Relaxed structures: MgW2O6

In MgW2O6, one O atom in 24 (site 1 of 4) was replaced by N or S. All runs used one cell of 36 atoms, in which the atoms and the lattice relaxed.

MgW2O6 (Pmn21), relaxed in r2SCAN:
{"group": "Pmn2_1", "cell": {"a": 7.45, "b": 5.386, "c": 5.146}, "sites": [["Mg", "2a", 0, 0.1927, 0.0129], ["O", "2a", 0, 0.2724, 0.4055], ["O", "2a", 0, 0.7802, 0.1215], ["O", "4b", 0.1881, 0.4407, 0.8495], ["O", "4b", 0.2005, 0.9673, 0.7477], ["W", "4b", 0.2491, 0.7455, 0.0342]]}

MgW2O6 (Pmn21), relaxed in PBEsol:
{"group": "Pmn2_1", "cell": {"a": 7.448, "b": 5.387, "c": 5.156}, "sites": [["Mg", "2a", 0, 0.1947, 0.0132], ["O", "2a", 0, 0.2714, 0.4077], ["O", "2a", 0, 0.7782, 0.1199], ["O", "4b", 0.1891, 0.4427, 0.8471], ["O", "4b", 0.2013, 0.9683, 0.7493], ["W", "4b", 0.2492, 0.7458, 0.0346]]}

MgW2O6 (Pmn21), relaxed in HSE06:
{"group": "Pmn2_1", "cell": {"a": 7.439, "b": 5.377, "c": 5.154}, "sites": [["Mg", "2a", 0, 0.1992, 0.0139], ["O", "2a", 0, 0.2694, 0.4093], ["O", "2a", 0, 0.7765, 0.1181], ["O", "4b", 0.1902, 0.4441, 0.8453], ["O", "4b", 0.2025, 0.9696, 0.7508], ["W", "4b", 0.2489, 0.7467, 0.0347]]}

N substituting for O (site 1 of 4) in MgW2O6 (Pmn21), 1 in 24, relaxed in r2SCAN:
36
Lattice="0 5.3705 5.149 0 -5.3608 5.1388 7.4713 0.0048 5.1439" pbc="T T T"
O 1.479 0.197 1.305
O 0 -1.463 3.029
O 2.203 -0.198 3.896
O 5.204 -0.17 3.88
O 0 -4.193 4.521
O 0 1.195 4.536
W 1.861 1.36 4.974
Mg 0 -1.041 5.066
Mg 0 4.349 5.105
O 3.741 1.482 5.623
O 1.418 -2.352 5.906
O 1.42 3.015 5.915
O 5.992 0.202 6.449
O 1.527 0.194 6.457
O 3.772 -1.131 7.086
O 3.699 4.234 7.091
W 5.581 -1.348 7.531
W 1.89 4.018 7.536
Mg 3.79 -4.352 7.622
W 1.805 -1.379 7.592
Mg 3.682 1.013 7.627
N 0 -1.469 8.119
O 2.38 -3.042 8.452
O 5.169 -2.984 8.496
O 5.091 2.324 8.457
O 2.303 2.381 8.501
O 2.267 -0.165 9.023
O 5.268 -0.193 9.04
W 5.606 -3.974 10.111
W 1.865 1.392 10.116
W 5.61 1.365 10.118
O 3.73 1.486 10.767
O 6.053 -2.347 11.05
O 6.052 3.019 11.059
O 5.944 0.199 11.601
W 5.666 -1.374 12.736

N substituting for O (site 1 of 4) in MgW2O6 (Pmn21), 1 in 24, relaxed in PBEsol:
36
Lattice="0 5.382 5.1554 0 -5.3721 5.1451 7.46 0.0049 5.1502" pbc="T T T"
O 1.477 0.183 1.29
O 0 -1.457 3.033
O 2.205 -0.182 3.883
O 5.197 -0.157 3.869
O 0 -4.187 4.524
O 0 1.222 4.54
W 1.86 1.365 4.976
Mg 0 -1.051 5.093
Mg 0 4.343 5.106
O 3.734 1.471 5.627
O 1.424 -2.377 5.932
O 1.426 3.003 5.943
O 1.515 0.181 6.445
O 5.983 0.188 6.441
O 3.759 -1.145 7.097
O 3.701 4.232 7.102
W 5.576 -1.351 7.54
W 1.884 4.026 7.545
Mg 3.77 -4.355 7.642
W 1.809 -1.375 7.59
Mg 3.69 1.022 7.647
N 0 -1.465 8.127
O 2.366 -3.025 8.485
O 5.161 -2.976 8.52
O 2.299 2.401 8.525
O 5.094 2.352 8.49
O 2.263 -0.152 9.019
O 5.255 -0.177 9.034
W 5.597 -3.987 10.119
W 1.863 1.39 10.124
W 5.6 1.37 10.126
O 3.726 1.476 10.778
O 6.036 -2.372 11.082
O 6.034 3.008 11.093
O 5.945 0.186 11.595
W 5.651 -1.37 12.741

N substituting for O (site 1 of 4) in MgW2O6 (Pmn21), 1 in 24, relaxed in HSE06:
36
Lattice="0 5.3615 5.1538 0 -5.3489 5.1406 7.469 0.0063 5.1472" pbc="T T T"
O 1.492 0.191 1.295
O 0 -1.451 3.013
O 2.177 -0.187 3.892
O 5.22 -0.161 3.869
O 0 -4.17 4.546
O 0 1.206 4.563
W 1.857 1.349 4.977
Mg 0 -1.07 5.065
Mg 0 4.317 5.096
O 3.743 1.468 5.609
O 1.434 -2.355 5.925
O 1.432 2.998 5.93
O 5.977 0.197 6.442
O 1.549 0.188 6.452
O 3.782 -1.136 7.115
O 3.687 4.22 7.121
W 5.581 -1.338 7.529
W 1.888 4.017 7.536
Mg 3.789 -4.318 7.618
W 1.806 -1.37 7.598
Mg 3.68 1.037 7.625
N 0 -1.447 8.094
O 2.378 -3.029 8.465
O 5.188 -2.959 8.522
O 5.091 2.326 8.472
O 2.281 2.396 8.528
O 2.249 -0.154 9.017
O 5.292 -0.181 9.039
W 5.606 -3.963 10.115
W 1.863 1.392 10.122
W 5.612 1.355 10.124
O 3.726 1.474 10.757
O 6.035 -2.349 11.073
O 6.037 3.004 11.078
O 5.92 0.195 11.599
W 5.663 -1.364 12.745

S substituting for O (site 1 of 4) in MgW2O6 (Pmn21), 1 in 24, relaxed in r2SCAN:
36
Lattice="0 5.3351 5.1855 0 -5.3552 5.2069 7.6875 -0.01 5.1962" pbc="T T T"
O 1.529 0.187 1.3
O 0 -1.46 2.992
O 5.285 -0.156 3.866
O 2.182 -0.23 3.963
O 0 -4.158 4.617
O 0 1.083 4.705
W 1.93 1.361 5.01
Mg 0 -1.104 5.062
Mg 0 4.389 5.523
O 3.883 1.469 5.591
O 1.497 -2.317 5.933
O 1.503 2.959 5.994
O 1.788 0.224 6.541
O 6.158 0.177 6.496
O 3.967 -1.172 7.188
O 3.72 4.173 7.177
Mg 4.01 -4.269 7.633
W 2.102 -1.412 7.552
Mg 3.677 1.076 7.622
W 1.903 3.986 7.644
W 5.785 -1.359 7.655
S 0 -1.594 8.448
O 2.552 -3.095 8.523
O 5.135 2.25 8.513
O 5.39 -2.982 8.59
O 2.298 2.363 8.579
O 2.403 -0.166 9.063
O 5.506 -0.241 9.16
W 5.767 -4.036 10.19
W 1.92 1.309 10.18
W 5.757 1.351 10.206
O 3.804 1.459 10.787
O 6.19 -2.327 11.129
O 6.184 2.949 11.19
O 5.899 0.214 11.737
W 5.585 -1.422 12.749

S substituting for O (site 1 of 4) in MgW2O6 (Pmn21), 1 in 24, relaxed in PBEsol:
36
Lattice="0 5.3372 5.1908 0 -5.3612 5.2162 7.673 -0.012 5.2035" pbc="T T T"
O 1.546 0.183 1.299
O 0 -1.451 2.996
O 5.287 -0.154 3.861
O 2.184 -0.221 3.957
O 0 -4.17 4.633
O 0 1.106 4.7
W 1.926 1.366 5.008
Mg 0 -1.101 5.084
Mg 0 4.393 5.533
O 3.868 1.461 5.584
O 1.498 -2.334 5.947
O 1.508 2.949 6.019
O 1.769 0.209 6.534
O 6.127 0.171 6.503
O 3.952 -1.201 7.203
O 3.721 4.149 7.19
Mg 3.988 -4.259 7.65
W 2.091 -1.403 7.557
Mg 3.685 1.09 7.637
W 5.775 -1.366 7.666
W 1.898 3.983 7.653
O 2.529 -3.085 8.549
S 0 -1.614 8.475
O 5.144 2.264 8.536
O 5.386 -2.986 8.614
O 2.287 2.363 8.601
O 2.386 -0.166 9.065
O 5.489 -0.233 9.16
W 5.755 -4.045 10.207
W 1.918 1.304 10.195
W 5.747 1.354 10.211
O 3.805 1.449 10.788
O 6.175 -2.346 11.151
O 6.165 2.937 11.223
O 5.904 0.197 11.737
W 5.582 -1.415 12.76

S substituting for O (site 1 of 4) in MgW2O6 (Pmn21), 1 in 24, relaxed in HSE06:
36
Lattice="0 5.3312 5.1888 0 -5.3442 5.2029 7.6838 -0.0065 5.1958" pbc="T T T"
O 1.544 0.176 1.288
O 0 -1.453 2.956
O 5.302 -0.139 3.856
O 2.151 -0.222 3.958
O 0 -4.128 4.632
O 0 1.101 4.721
Mg 0 -1.13 5.043
W 1.926 1.353 5.009
Mg 0 4.355 5.538
O 3.885 1.456 5.569
O 1.51 -2.325 5.948
O 1.528 2.942 6.001
O 1.806 0.222 6.529
O 6.14 0.17 6.484
O 3.966 -1.18 7.217
O 3.718 4.158 7.21
Mg 4.015 -4.226 7.623
W 2.102 -1.399 7.555
W 5.779 -1.348 7.648
Mg 3.669 1.112 7.616
W 1.905 3.99 7.641
S 0 -1.542 8.444
O 2.543 -3.082 8.524
O 5.141 2.256 8.517
O 5.409 -2.957 8.605
O 2.275 2.38 8.598
O 2.382 -0.146 9.052
O 5.533 -0.228 9.154
W 5.767 -4.024 10.186
W 1.917 1.314 10.178
W 5.758 1.347 10.205
O 3.799 1.45 10.765
O 6.174 -2.331 11.144
O 6.156 2.935 11.197
O 5.878 0.215 11.725
W 5.582 -1.406 12.751
